Relaxed structures: GaAlO3

In GaAlO3, every Al atom was replaced by Sc or In. Each began in the structure of GaAlO3, and the atoms and the lattice relaxed within its symmetry.

GaScO3 (Cm), relaxed in PBEsol (VASP):
{"group": "Cm", "cell": {"a": 11.778, "b": 3.09, "c": 6.418, "beta": 106.68}, "sites": [["Ga", "2a", 0.1495, 0.5, 0.3196], ["Ga", "2a", 0.3841, 0.5, 0.1859], ["O", "2a", 0.0249, 0.5, 0.7814], ["O", "2a", 0.162, 0, 0.5264], ["O", "2a", 0.1821, 0, 0.1498], ["O", "2a", 0.2975, 0.5, 0.8793], ["O", "2a", 0.3403, 0.5, 0.4495], ["O", "2a", 0.4756, 0, 0.2128], ["Sc", "2a", 0.133, 0, 0.8261], ["Sc", "2a", 0.351, 0, 0.6693]]}

GaScO3 (Cm), held on the lattice of GaAlO3, relaxed in PBEsol (VASP):
{"group": "Cm", "cell": {"a": 12.038, "b": 2.984, "c": 5.738, "beta": 103.91}, "sites": [["Ga", "2a", 0.1012, 0, 0.8075], ["Ga", "2a", 0.3436, 0, 0.6847], ["O", "2a", 0.0104, 0.5, 0.7808], ["O", "2a", 0.1651, 0, 0.5554], ["O", "2a", 0.1998, 0, 0.1075], ["O", "2a", 0.3113, 0.5, 0.8595], ["O", "2a", 0.3338, 0.5, 0.4678], ["O", "2a", 0.4902, 0, 0.2386], ["Sc", "2a", 0.1557, 0.5, 0.3136], ["Sc", "2a", 0.3888, 0.5, 0.1847]]}
